Monoclinic Bi4AsSe4Br from first principles

This crystal was modelled from Bi4AsTe4Br (C2/m; itself made from Bi2Te2Se by substitution) by replacing Te by Se.

Method
PBE+D3(BJ): plane-wave DFT (GPAW), gave the structure
PET-OMat-S+D3(BJ): machine-learned potential, relaxed for itself

Computing times, on virtual CPUs of a shared server
Method | k-points | One run
PBE+D3(BJ) (GPAW) | 6×3×6 | 2.4 min on 6 CPUs
HSE06 (VASP) | 3×2×3 | not given
PET-OMat-S+D3(BJ) | n/a | under 1 s on 1 CPU
One run is the wall time to compute the 10-atom cell from scratch, at fixed geometry with those k-points, plus any analysis of its bands, orbitals and charges, which differs between methods.

The formation energy's elemental references include the Br2 molecule. A review of the runs doubts the band gap from HSE06 (VASP), as the step to a band edge, which was taken from another method's bands, may not hold here.

Structure
The crystal is monoclinic (C2/m). Its primitive cell in POSCAR format:
Bi4AsSe4Br
1.0
0 4.1464 0
-0.7933 0 7.2275
9.4856 -2.0732 -0.0216
As Br Se Bi
1 1 4 4
Direct
0.5 0.5 0
0 0 0
0.3176 0.1056 0.6352
0.1903 0.3943 0.3806
0.8097 0.6057 0.6194
0.6824 0.8944 0.3648
0.9008 0.3167 0.8015
0.608 0.2165 0.2161
0.392 0.7835 0.7839
0.0992 0.6833 0.1985

Properties
Method | Formation energy (eV/atom) | Volume per atom (Å³) | Bulk modulus (GPa)
PBE+D3(BJ) | −0.316 | 28.42 | n/a
PET-OMat-S+D3(BJ) | −0.308 | 28.69 | 35

It has no band gap in PBE+D3(BJ).

Stability
At 0 K, PET-OMat-S+D3(BJ) finds a vibration that is very soft or unstable.